Relaxed structures: Zr2Sn3S3Se7

Sheets with different numbers of layers were taken from layered Zr2Sn3S3Se7, stacked as in the bulk. Each sheet stands free in vacuum, and its atoms and in-plane lattice relaxed.

A sheet of Zr2Sn3S3Se7 (Cm), 1 layer, relaxed in r2SCAN+D3(BJ):
15
Lattice="16.512 -0.0358 0 -0.4207 3.7397 0 0 0 16.3192" pbc="T T F"
Se 15.318 1.723 6.364
Se 11.702 3.21 6.364
Se 8.694 0.978 6.58
Se 2.339 0.263 6.781
Se 5.113 2.469 6.825
Sn 13.084 1.472 7.859
Sn 0 0 8.011
Sn 6.562 0.738 8.229
Zr 9.618 2.976 8.168
Zr 2.938 2.224 8.596
S 13.875 3.455 9.328
S 10.977 1.235 9.445
S 0.626 1.964 9.611
Se 7.461 2.733 9.813
Se 4.334 0.488 10.026

A sheet of Zr2Sn3S3Se7 (Cm), 1 layer, relaxed in rVV10:
15
Lattice="16.9109 -0.0036 0 -0.4236 3.7648 0 0 0 16.3192" pbc="T T F"
Se 15.675 1.764 6.221
Se 11.87 3.242 6.372
Se 9.004 1.013 6.609
Se 2.44 0.275 6.737
Se 5.134 2.484 6.8
Sn 13.435 1.512 7.785
Sn 0.015 0.002 7.924
Sn 6.795 0.764 8.134
Zr 9.87 3.017 8.357
Zr 3.03 2.247 8.666
S 14.243 3.509 9.293
S 11.269 1.268 9.548
S 0.655 1.98 9.568
Se 7.618 2.763 9.864
Se 4.358 0.49 10.123

A sheet of Zr2Sn3S3Se7 (Cm), 2 layers, relaxed in r2SCAN+D3(BJ):
30
Lattice="16.5398 -0.0309 0 -0.4204 3.7363 0 0 0 22.3916" pbc="T T F"
Se 15.3 1.721 6.355
Se 2.284 0.257 6.524
Se 11.731 3.212 6.466
Se 8.842 0.995 6.596
Se 5.214 2.478 6.581
Sn 13.128 1.477 7.943
Sn 0.018 0.002 7.953
Sn 6.606 0.743 8.042
Zr 2.978 2.227 8.263
Zr 9.656 2.978 8.283
S 13.964 3.463 9.38
S 0.735 1.974 9.48
S 11.019 1.24 9.556
Se 4.325 0.487 9.729
Se 7.393 2.724 9.721
Se 1.942 0.219 12.577
Se 5.088 2.464 12.642
Se 15.027 1.691 12.667
Se 8.591 0.967 12.887
Se 11.434 3.178 12.867
Sn 2.848 2.212 14.128
Sn 6.288 0.707 14.265
Sn 12.867 1.448 14.29
Zr 15.921 3.683 14.27
Zr 9.265 2.934 14.642
S 4.062 0.457 15.597
S 0.697 1.97 15.608
S 6.993 2.679 15.8
Se 13.743 3.438 15.888
Se 10.648 1.198 16.086

A sheet of Zr2Sn3S3Se7 (Cm), 2 layers, relaxed in rVV10:
30
Lattice="16.9776 0.0014 0 -0.4241 3.7697 0 0 0 22.3916" pbc="T T F"
Se 15.68 1.764 6.306
Se 2.353 0.265 6.5
Se 5.266 2.501 6.543
Se 11.971 3.256 6.511
Se 9.168 1.031 6.609
Sn 0.024 0.003 7.944
Sn 6.848 0.77 7.954
Sn 13.5 1.519 7.965
Zr 3.07 2.254 8.305
Zr 9.925 3.025 8.424
S 14.356 3.524 9.44
S 0.785 1.997 9.498
S 11.3 1.271 9.661
Se 4.379 0.493 9.788
Se 7.594 2.763 9.759
Se 1.892 0.213 12.549
Se 5.242 2.498 12.524
Se 15.544 1.749 12.622
Se 11.633 3.218 12.81
Se 8.858 0.997 12.859
Sn 2.968 2.243 14.036
Sn 13.313 1.498 14.087
Sn 6.477 0.729 14.216
Zr 16.363 3.75 14.41
Zr 9.535 2.981 14.721
S 4.173 0.47 15.562
S 0.715 1.989 15.671
S 7.191 2.718 15.786
Se 14.063 3.491 15.851
Se 10.85 1.221 16.173
